Tetragonal CsKNa2 from first principles

CsKNa2 was built from RbK3 (P4/mmm; itself made from K by substitution) by replacing Rb by Cs, then replacing 66.7% of the K by Na in an ordered pattern.

GPAW relaxed the cell in PBEsol, with GPAW's PBE PAW data sets, plane waves to 500 eV, Gaussian smearing of 0.1 eV. A copy was also relaxed with the machine-learned potential MACE-MPA-0 and PBE (Quantum ESPRESSO).

Computing times, on virtual CPUs of a shared server
Method | k-points | One run
PBEsol (GPAW) | 7×7×3 | 59 s on 2 CPUs
PBE (Quantum ESPRESSO) | 7×7×3 | not given
SCAN (VASP) | 7×7×3 | not given
MACE-MPA-0 | n/a | under 1 s on 1 CPU
One run is the wall time to compute the 4-atom cell from scratch, at fixed geometry with those k-points, plus any analysis of its bands, orbitals and charges, which differs between methods.

The density of states is a broadened average over interpolated bands, and can be 20% or more from the value at the Fermi level itself.

The crystal is tetragonal (P4/mmm). Its primitive cell in fractional coordinates:
a, b, c = 4.878, 4.878, 9.907 Å; α, β, γ = 90°, 90°, 90°
K 0 0 0
Na 0.5 0.5 0.212
Na 0.5 0.5 0.788
Cs 0 0 0.5

Formation energy (eV/atom): PBEsol gives 0.026, MACE-MPA-0 gives 0.026, PBE gives 0.025
Volume per atom (Å³): PBEsol gives 58.94, MACE-MPA-0 gives 63.79, PBE gives 62.57
Density of states within 0.4 eV of E_F (states/eV per atom): PBEsol gives 0.68, PBE gives 0.68

It has no band gap in PBEsol.

At 0 K, PBEsol finds no imaginary vibration at the zone centre, though MACE-MPA-0 finds almost no stiffness against one strain. In PBEsol it is unstable against its elements.